Relaxed structures: Pt2B

In Pt2B, one B atom in 8 was replaced by F, Cl or Br. All runs used one cell of 24 atoms, in which the atoms and the lattice relaxed.

Pt2B (P63/mmc), relaxed in r2SCAN+D3(BJ):
{"group": "P6_3/mmc", "cell": {"a": 2.911, "c": 10.306}, "sites": [["B", "2c", "1/3", "2/3", 0.25], ["Pt", "4f", "1/3", "2/3", 0.6158]]}

F substituting for B in Pt2B (P63/mmc), 1 in 8, relaxed in r2SCAN:
{"group": "P-6m2", "cell": {"a": 5.885, "c": 10.364}, "sites": [["B", "1f", "2/3", "1/3", 0.5], ["B", "3j", 0.0085, 0.5042, 0], ["B", "3k", 0.1649, 0.3298, 0.5], ["F", "1a", 0, 0, 0], ["Pt", "2g", 0, 0, 0.3631], ["Pt", "2i", "2/3", "1/3", 0.1322], ["Pt", "6n", 0.1782, 0.3565, 0.1427], ["Pt", "6n", 0.5011, 0.0022, 0.3692]]}

F substituting for B in Pt2B (P63/mmc), 1 in 8, relaxed in PBEsol:
{"group": "P-6m2", "cell": {"a": 5.807, "c": 10.415}, "sites": [["B", "1f", "2/3", "1/3", 0.5], ["B", "3j", 0.0114, 0.5057, 0], ["B", "3k", 0.1643, 0.3285, 0.5], ["F", "1a", 0, 0, 0], ["Pt", "2g", 0, 0, 0.3617], ["Pt", "2i", "2/3", "1/3", 0.1323], ["Pt", "6n", 0.1763, 0.3527, 0.1437], ["Pt", "6n", 0.5008, 0.0015, 0.3683]]}

F substituting for B in Pt2B (P63/mmc), 1 in 8, relaxed in r2SCAN+D3(BJ):
{"group": "P-6m2", "cell": {"a": 5.844, "c": 10.351}, "sites": [["B", "1f", "2/3", "1/3", 0.5], ["B", "3j", 0.0094, 0.5047, 0], ["B", "3k", 0.1648, 0.3296, 0.5], ["F", "1a", 0, 0, 0], ["Pt", "2g", 0, 0, 0.3625], ["Pt", "2i", "2/3", "1/3", 0.1324], ["Pt", "6n", 0.1774, 0.3548, 0.1432], ["Pt", "6n", 0.501, 0.0021, 0.3687]]}

F substituting for B in Pt2B (P63/mmc), 1 in 8, relaxed in HSE06:
{"group": "P-6m2", "cell": {"a": 5.863, "c": 10.353}, "sites": [["B", "1f", "2/3", "1/3", 0.5], ["B", "3j", 0.0093, 0.5046, 0], ["B", "3k", 0.1653, 0.3306, 0.5], ["F", "1a", 0, 0, 0], ["Pt", "2g", 0, 0, 0.3636], ["Pt", "2i", "2/3", "1/3", 0.1319], ["Pt", "6n", 0.1782, 0.3564, 0.1421], ["Pt", "6n", 0.5011, 0.0022, 0.3695]]}

Cl substituting for B in Pt2B (P63/mmc), 1 in 8, relaxed in r2SCAN:
{"group": "P-6m2", "cell": {"a": 6.062, "c": 10.125}, "sites": [["B", "1f", "2/3", "1/3", 0.5], ["B", "3j", 0.5032, 0.0064, 0], ["B", "3k", 0.1667, 0.3334, 0.5], ["Cl", "1a", 0, 0, 0], ["Pt", "2g", 0, 0, 0.3658], ["Pt", "2i", "2/3", "1/3", 0.1332], ["Pt", "6n", 0.1842, 0.3683, 0.1418], ["Pt", "6n", 0.5022, 0.0043, 0.3695]]}

Cl substituting for B in Pt2B (P63/mmc), 1 in 8, relaxed in PBEsol:
{"group": "P-6m2", "cell": {"a": 5.99, "c": 10.134}, "sites": [["B", "1f", "2/3", "1/3", 0.5], ["B", "3j", 0.5025, 0.005, 0], ["B", "3k", 0.1665, 0.333, 0.5], ["Cl", "1a", 0, 0, 0], ["Pt", "2g", 0, 0, 0.3644], ["Pt", "2i", "2/3", "1/3", 0.1335], ["Pt", "6n", 0.1826, 0.3651, 0.1425], ["Pt", "6n", 0.5019, 0.0038, 0.369]]}

Cl substituting for B in Pt2B (P63/mmc), 1 in 8, relaxed in r2SCAN+D3(BJ):
{"group": "P-6m2", "cell": {"a": 6.021, "c": 10.101}, "sites": [["B", "1f", "2/3", "1/3", 0.5], ["B", "3j", 0.5029, 0.0059, 0], ["B", "3k", 0.1666, 0.3332, 0.5], ["Cl", "1a", 0, 0, 0], ["Pt", "2g", 0, 0, 0.365], ["Pt", "2i", "2/3", "1/3", 0.1335], ["Pt", "6n", 0.1835, 0.3669, 0.1422], ["Pt", "6n", 0.5021, 0.0043, 0.3692]]}

Cl substituting for B in Pt2B (P63/mmc), 1 in 8, relaxed in HSE06:
{"group": "P-6m2", "cell": {"a": 6.018, "c": 10.15}, "sites": [["B", "1f", "2/3", "1/3", 0.5], ["B", "3j", 0.5035, 0.0069, 0], ["B", "3k", 0.1669, 0.3337, 0.5], ["Cl", "1a", 0, 0, 0], ["Pt", "2g", 0, 0, 0.3666], ["Pt", "2i", "2/3", "1/3", 0.1327], ["Pt", "6n", 0.1829, 0.3658, 0.1403], ["Pt", "6n", 0.5019, 0.0038, 0.3698]]}

Br substituting for B in Pt2B (P63/mmc), 1 in 8, relaxed in r2SCAN:
{"group": "P-6m2", "cell": {"a": 6.121, "c": 10.085}, "sites": [["B", "1f", "2/3", "1/3", 0.5], ["B", "3j", 0.5039, 0.0078, 0], ["B", "3k", 0.1669, 0.3339, 0.5], ["Br", "1a", 0, 0, 0], ["Pt", "2g", 0, 0, 0.3663], ["Pt", "2i", "2/3", "1/3", 0.1329], ["Pt", "6n", 0.1866, 0.3732, 0.1435], ["Pt", "6n", 0.5025, 0.0049, 0.3698]]}

Br substituting for B in Pt2B (P63/mmc), 1 in 8, relaxed in PBEsol:
{"group": "P-6m2", "cell": {"a": 6.051, "c": 10.092}, "sites": [["B", "1f", "2/3", "1/3", 0.5], ["B", "3j", 0.5031, 0.0062, 0], ["B", "3k", 0.1667, 0.3334, 0.5], ["Br", "1a", 0, 0, 0], ["Pt", "2g", 0, 0, 0.365], ["Pt", "2i", "2/3", "1/3", 0.1331], ["Pt", "6n", 0.1854, 0.3707, 0.1446], ["Pt", "6n", 0.5023, 0.0046, 0.3695]]}

Br substituting for B in Pt2B (P63/mmc), 1 in 8, relaxed in r2SCAN+D3(BJ):
{"group": "P-6m2", "cell": {"a": 6.081, "c": 10.06}, "sites": [["B", "1f", "2/3", "1/3", 0.5], ["B", "3j", 0.5036, 0.0073, 0], ["B", "3k", 0.1668, 0.3337, 0.5], ["Br", "1a", 0, 0, 0], ["Pt", "2g", 0, 0, 0.3655], ["Pt", "2i", "2/3", "1/3", 0.1332], ["Pt", "6n", 0.186, 0.3719, 0.144], ["Pt", "6n", 0.5025, 0.005, 0.3696]]}

Br substituting for B in Pt2B (P63/mmc), 1 in 8, relaxed in HSE06:
{"group": "P-6m2", "cell": {"a": 6.073, "c": 10.118}, "sites": [["B", "1f", "2/3", "1/3", 0.5], ["B", "3j", 0.5041, 0.0083, 0], ["B", "3k", 0.167, 0.3341, 0.5], ["Br", "1a", 0, 0, 0], ["Pt", "2g", 0, 0, 0.367], ["Pt", "2i", "2/3", "1/3", 0.1324], ["Pt", "6n", 0.1853, 0.3706, 0.142], ["Pt", "6n", 0.5021, 0.0042, 0.3702]]}
